Relaxed structures: FePtNi6

In FePtNi6, every Ni atom was replaced by Co or Pd. Each began in the structure of FePtNi6, and the atoms and the lattice relaxed within its symmetry.

FePtPd6 (P4/mmm), held on the lattice of FePtNi6, spin-polarized, relaxed in PBEsol (VASP):
{"group": "P4/mmm", "cell": {"a": 3.549, "c": 7.073}, "sites": [["Fe", "1a", 0, 0, 0], ["Pd", "1c", 0.5, 0.5, 0], ["Pd", "1d", 0.5, 0.5, 0.5], ["Pd", "4i", 0, 0.5, 0.2406], ["Pt", "1b", 0, 0, 0.5]]}
